Relaxed structures: Ti2Ga

One point defect at a time was put into Ti2Ga: Ti vacancy (11-fold site); Ti vacancy (14-fold site). The perfect cell has 36 atoms. Its lattice was held, and the atoms relaxed.

A neutral Ti vacancy (11-fold site) in Ti2Ga (P63/mmc), 36-atom cell, relaxed in PBEsol (GPAW):
{"group": "P-62m", "cell": {"a": 7.76, "c": 10.783}, "sites": [["Ga", "2e", 0, 0, 0.2647], ["Ga", "3f", 0, 0.6673, 0], ["Ga", "3g", 0, 0.6876, 0.5], ["Ga", "4h", "1/3", "2/3", 0.2493], ["Ti", "1a", 0, 0, 0], ["Ti", "2c", "1/3", "2/3", 0], ["Ti", "2d", "1/3", "2/3", 0.5], ["Ti", "6i", 0, 0.3315, 0.1292], ["Ti", "6i", 0, 0.3349, 0.3719], ["Ti", "6i", 0, 0.6643, 0.2474]]}

A neutral Ti vacancy (14-fold site) in Ti2Ga (P63/mmc), 36-atom cell, relaxed in PBEsol (GPAW):
{"group": "P-31m", "cell": {"a": 7.76, "c": 10.783}, "sites": [["Ga", "6k", 0, 0.3353, 0.3715], ["Ga", "6k", 0, 0.36, 0.872], ["Ti", "1b", 0, 0, 0.5], ["Ti", "2c", "1/3", "2/3", 0], ["Ti", "2d", "1/3", "2/3", 0.5], ["Ti", "2e", 0, 0, 0.2571], ["Ti", "4h", "1/3", "2/3", 0.2475], ["Ti", "6k", 0, 0.3012, 0.1161], ["Ti", "6k", 0, 0.3309, 0.6238]]}
